Relaxed structures: FeCo4Ni

Films of FeCo4Ni with (11-20) faces were cut to different thicknesses. Each has the bulk's composition, and bare surfaces. The in-plane lattice was held at the bulk's, and all atoms relaxed.

FeCo4Ni (P3m1), spin-polarized, relaxed in r2SCAN:
{"group": "P3m1", "cell": {"a": 2.47, "c": 12.334}, "sites": [["Co", "1b", "1/3", "2/3", 0.4199], ["Co", "1c", "2/3", "1/3", 0.257], ["Co", "1c", "2/3", "1/3", 0.5831], ["Co", "1c", "2/3", "1/3", 0.9102], ["Fe", "1b", "1/3", "2/3", 0.0836], ["Ni", "1b", "1/3", "2/3", 0.7462]]}

FeCo4Ni (P3m1), spin-polarized, relaxed in PBEsol:
{"group": "P3m1", "cell": {"a": 2.455, "c": 12.059}, "sites": [["Co", "1b", "1/3", "2/3", 0.4186], ["Co", "1c", "2/3", "1/3", 0.2536], ["Co", "1c", "2/3", "1/3", 0.582], ["Co", "1c", "2/3", "1/3", 0.9137], ["Fe", "1b", "1/3", "2/3", 0.0839], ["Ni", "1b", "1/3", "2/3", 0.7482]]}

The (11-20) surface of FeCo4Ni (P3m1), 3.7 Å film, spin-polarized, relaxed in r2SCAN (doubtful: the cells may differ in a second way, such as a distortion that only some of them made, so their differences needn't come from the stated change):
18
Lattice="12.3339 0 0 0 4.278 0 0 0 15.4554" pbc="T T F"
Fe 11.324 0.851 6.481
Ni 3.102 0.6 6.564
Co 7.157 0.746 6.564
Co 1.018 3.517 6.579
Co 5.172 3.481 6.594
Co 9.223 3.658 6.578
Co 1.068 1.326 7.728
Co 5.101 1.323 7.728
Co 9.239 1.446 7.728
Ni 3.092 2.734 7.728
Co 7.22 2.906 7.728
Fe 11.293 3.062 7.728
Ni 3.102 0.6 8.891
Co 7.157 0.746 8.891
Co 1.018 3.517 8.877
Co 5.172 3.481 8.861
Co 9.223 3.658 8.877
Fe 11.324 0.851 8.975

The (11-20) surface of FeCo4Ni (P3m1), 3.7 Å film, spin-polarized, relaxed in PBEsol:
18
Lattice="12.0593 0 0 0 4.2527 0 0 0 15.4554" pbc="T T F"
Fe 11.043 0.769 6.502
Ni 3.026 0.644 6.583
Co 7.04 0.617 6.572
Co 0.987 3.584 6.588
Co 5.044 3.592 6.609
Co 9.035 3.562 6.575
Co 1.003 1.418 7.728
Co 9.014 1.377 7.728
Co 5.065 1.452 7.728
Ni 3.009 2.751 7.728
Co 7.05 2.775 7.728
Fe 11.043 2.966 7.728
Co 5.044 3.592 8.847
Ni 3.026 0.644 8.873
Co 7.04 0.617 8.884
Co 0.987 3.584 8.868
Co 9.035 3.562 8.88
Fe 11.043 0.769 8.954

The (11-20) surface of FeCo4Ni (P3m1), 4.9 Å film, spin-polarized, relaxed in r2SCAN (doubtful: the cells may differ in a second way, such as a distortion that only some of them made, so their differences needn't come from the stated change):
24
Lattice="12.3339 0 0 0 4.278 0 0 0 16.6832" pbc="T T F"
Fe 11.314 1.009 6.394
Co 1.06 3.485 6.545
Ni 3.091 0.637 6.587
Co 7.177 0.628 6.62
Co 9.219 3.493 6.562
Co 5.134 3.576 6.619
Co 1.012 1.314 7.64
Co 9.283 1.308 7.627
Co 5.149 1.41 7.669
Ni 3.08 2.768 7.697
Co 7.171 2.811 7.692
Fe 11.316 3.228 7.656
Ni 3.08 0.629 8.986
Co 7.171 0.672 8.991
Fe 11.316 1.089 9.027
Co 1.012 3.453 9.043
Co 5.149 3.549 9.014
Co 9.283 3.447 9.056
Co 1.06 1.346 10.138
Co 5.134 1.437 10.064
Co 9.219 1.354 10.121
Ni 3.091 2.776 10.096
Co 7.177 2.767 10.063
Fe 11.314 3.148 10.289

The (11-20) surface of FeCo4Ni (P3m1), 4.9 Å film, spin-polarized, relaxed in PBEsol:
24
Lattice="12.0593 0 0 0 4.2527 0 0 0 16.6832" pbc="T T F"
Fe 11.049 0.779 6.491
Co 7.032 0.629 6.616
Ni 3.022 0.66 6.582
Co 9.017 3.543 6.595
Co 1.015 3.558 6.613
Co 5.043 3.584 6.629
Co 1.005 1.403 7.662
Co 5.034 1.427 7.682
Co 9.039 1.382 7.66
Ni 3.018 2.785 7.705
Co 7.03 2.789 7.687
Fe 11.051 2.977 7.676
Ni 3.018 0.658 8.978
Co 7.03 0.663 8.996
Fe 11.051 0.851 9.008
Co 1.005 3.529 9.021
Co 9.039 3.509 9.023
Co 5.034 3.554 9.002
Co 1.015 1.432 10.07
Co 9.017 1.416 10.088
Co 5.043 1.457 10.054
Ni 3.022 2.787 10.101
Co 7.032 2.755 10.067
Fe 11.049 2.905 10.192

The (11-20) surface of FeCo4Ni (P3m1), 6.1 Å film, spin-polarized, relaxed in r2SCAN (doubtful: the cells may differ in a second way, such as a distortion that only some of them made, so their differences needn't come from the stated change):
30
Lattice="12.3339 0 0 0 4.278 0 0 0 17.9109" pbc="T T F"
Fe 11.327 1.003 6.34
Co 1.077 3.488 6.506
Co 9.187 3.452 6.51
Ni 3.102 0.667 6.59
Co 7.18 0.661 6.607
Co 5.122 3.565 6.603
Co 1.011 1.307 7.622
Co 9.295 1.265 7.606
Fe 11.309 3.244 7.602
Co 5.147 1.414 7.698
Ni 3.088 2.781 7.709
Co 7.155 2.827 7.684
Ni 3.065 0.654 8.955
Co 7.215 0.688 8.955
Fe 11.307 1.125 8.955
Co 1.01 3.43 8.955
Co 9.253 3.371 8.955
Co 5.162 3.555 8.955
Co 5.147 1.414 10.213
Ni 3.088 2.781 10.202
Co 7.155 2.827 10.227
Co 1.011 1.307 10.289
Co 9.295 1.265 10.305
Fe 11.309 3.244 10.309
Ni 3.102 0.667 11.321
Co 7.18 0.661 11.304
Co 5.122 3.565 11.308
Co 1.077 3.488 11.405
Co 9.187 3.452 11.401
Fe 11.327 1.003 11.571

The (11-20) surface of FeCo4Ni (P3m1), 6.1 Å film, spin-polarized, relaxed in PBEsol:
30
Lattice="12.0593 0 0 0 4.2527 0 0 0 17.9109" pbc="T T F"
Fe 11.042 0.78 6.474
Ni 3.039 0.669 6.591
Co 7.021 0.657 6.577
Co 1.011 3.554 6.596
Co 5.042 3.554 6.602
Co 9.021 3.551 6.567
Co 1.021 1.394 7.682
Co 5.052 1.418 7.698
Co 9.01 1.382 7.668
Ni 3.024 2.789 7.707
Co 7.029 2.813 7.692
Fe 11.042 2.97 7.653
Ni 3.024 0.684 8.955
Co 7.032 0.687 8.955
Fe 11.045 0.818 8.955
Co 1.009 3.509 8.955
Co 5.052 3.521 8.955
Co 9.023 3.511 8.955
Co 1.021 1.394 10.228
Co 5.052 1.418 10.213
Co 9.01 1.382 10.243
Ni 3.024 2.789 10.204
Co 7.029 2.813 10.219
Fe 11.042 2.97 10.258
Ni 3.039 0.669 11.32
Co 7.021 0.657 11.334
Co 1.011 3.554 11.315
Co 5.042 3.554 11.309
Co 9.021 3.551 11.344
Fe 11.042 0.78 11.437

The (11-20) surface of FeCo4Ni (P3m1), 7.4 Å film, spin-polarized, relaxed in r2SCAN (doubtful: the cells may differ in a second way, such as a distortion that only some of them made, so their differences needn't come from the stated change):
36
Lattice="12.3339 0 0 0 4.278 0 0 0 19.1386" pbc="T T F"
Fe 11.332 1.063 6.277
Co 1.085 3.445 6.479
Co 9.178 3.408 6.47
Ni 3.095 0.66 6.571
Co 7.179 0.655 6.575
Co 5.128 3.58 6.613
Co 9.306 1.233 7.536
Fe 11.309 3.277 7.535
Co 0.996 1.293 7.566
Co 7.157 2.838 7.649
Co 5.15 1.418 7.669
Ni 3.09 2.782 7.719
Ni 3.076 0.669 8.938
Co 7.184 0.714 8.942
Fe 11.301 1.173 8.913
Co 9.255 3.329 8.933
Co 1.009 3.415 8.94
Co 5.175 3.549 8.979
Co 9.255 1.19 10.205
Co 1.009 1.276 10.198
Co 5.175 1.41 10.159
Ni 3.076 2.808 10.2
Co 7.184 2.853 10.197
Fe 11.301 3.312 10.225
Ni 3.09 0.643 11.42
Co 7.157 0.699 11.489
Co 5.15 3.557 11.47
Fe 11.309 1.138 11.603
Co 0.996 3.432 11.573
Co 9.306 3.372 11.602
Co 5.128 1.441 12.526
Ni 3.095 2.799 12.568
Co 7.179 2.794 12.564
Co 1.085 1.306 12.66
Co 9.178 1.269 12.669
Fe 11.332 3.202 12.861

The (11-20) surface of FeCo4Ni (P3m1), 7.4 Å film, spin-polarized, relaxed in PBEsol:
36
Lattice="12.0593 0 0 0 4.2527 0 0 0 19.1386" pbc="T T F"
Fe 11.046 0.761 6.486
Ni 3.033 0.671 6.584
Co 7.019 0.66 6.596
Co 1.016 3.56 6.616
Co 5.032 3.556 6.615
Co 9.026 3.552 6.59
Co 1.018 1.407 7.664
Co 5.045 1.414 7.684
Co 9.013 1.389 7.656
Ni 3.025 2.784 7.727
Co 7.025 2.825 7.688
Fe 11.046 2.941 7.663
Ni 3.031 0.686 8.949
Fe 11.048 0.794 8.939
Co 7.023 0.695 8.957
Co 1.024 3.525 8.984
Co 5.054 3.526 8.967
Co 9.01 3.531 8.962
Co 1.024 1.398 10.154
Co 5.054 1.4 10.172
Co 9.01 1.405 10.176
Ni 3.031 2.812 10.189
Co 7.023 2.822 10.182
Fe 11.048 2.92 10.2
Ni 3.025 0.657 11.411
Co 7.025 0.698 11.451
Fe 11.046 0.815 11.476
Co 1.018 3.533 11.474
Co 5.045 3.54 11.455
Co 9.013 3.515 11.482
Co 1.016 1.433 12.523
Co 5.032 1.429 12.523
Co 9.026 1.426 12.549
Co 7.019 2.786 12.543
Ni 3.033 2.797 12.555
Fe 11.046 2.888 12.653
